Tetragonal Sr2Ni2GaGe from first principles

Sr2Ni2GaGe was modelled from Sr2Ir2GaGe (P4mm) by replacing Ir by Ni.

How was it computed?
We optimised the atoms and lattice with plane-wave PBEsol in our DFT code, keeping the symmetry. For comparison we relaxed it with the hybrid HSE06 (our DFT code), the machine-learned potential SevenNet-l3i5 and r2SCAN (VASP).

Computing times, on virtual CPUs of a shared AMD EPYC server
Method | k-points | One run
PBEsol (our DFT code) | 9×9×5 | 33 s on 1 CPU
r2SCAN (VASP) | 9×9×5 | not given
r2SCAN-L (VASP) | 9×9×5 | not given
HSE06 (our DFT code) | 7×7×4 | 52 s on 4 CPUs
SevenNet-l3i5 | n/a | under 1 s on 1 CPU
PBEsol+DMFT (w2dynamics) | 8×8×6 | not given
One run is the wall time to compute the 6-atom cell from scratch, at fixed geometry with those k-points, plus any analysis of its bands, orbitals and charges, which differs between methods. DMFT's k-points and times are for primitive cells, which can have fewer atoms, and one run covers its bands and all the iterations of its loop.

The properties listed below are for a state with no moment on Ni. HSE06 tends to make a metal's bands too wide and its moments too large, so a GGA is often nearer to measurement. The density of states is a broadened average over interpolated bands, and can be 20% or more from the value at the Fermi level itself.

Where are the atoms?
The crystal is tetragonal (P4mm). Its primitive cell in extended XYZ format, in Å:
6
Lattice="4.245 0 0 0 4.245 0 0 0 7.2593" pbc="T T T"
Ga 0 0 3.81
Ge 2.122 2.122 6.058
Sr 0 0 7.212
Sr 2.122 2.122 2.658
Ni 2.122 0 4.965
Ni 0 2.122 4.965

What does the calculation predict?
Formation energy (eV/atom): PBEsol gives −0.432, HSE06 gives −0.392, SevenNet-l3i5 gives −0.463, r2SCAN gives −0.431
Volume per atom (Å³): PBEsol gives 21.80, HSE06 gives 22.91, SevenNet-l3i5 gives 23.61, r2SCAN gives 22.54
Bulk modulus (GPa): PBEsol gives 37
Density of states at E_F (states/eV per atom): PBEsol gives 0.79, HSE06 gives 0.66, r2SCAN gives 0.76
Shear modulus (GPa): PBEsol gives 19
Debye temperature from elasticity (K): PBEsol gives 221
Highest phonon at Γ (cm⁻¹): PBEsol gives 232, HSE06 gives 226, SevenNet-l3i5 gives 217, r2SCAN gives 224

It has no band gap in PBEsol. It has none in HSE06 either. Dynamical mean-field theory (PBEsol+DMFT in w2dynamics; U = 8.5 eV and J = 0.93 eV on Ni d) describes the paramagnet at 600 K. Such results depend on U and J. The paramagnet is a Fermi liquid. It has a mass enhancement of 1.2 and no large unscreened d moment.

What is known of its stability?
At 0 K, PBEsol finds no imaginary vibration at the zone centre, though HSE06 finds it unstable against strain.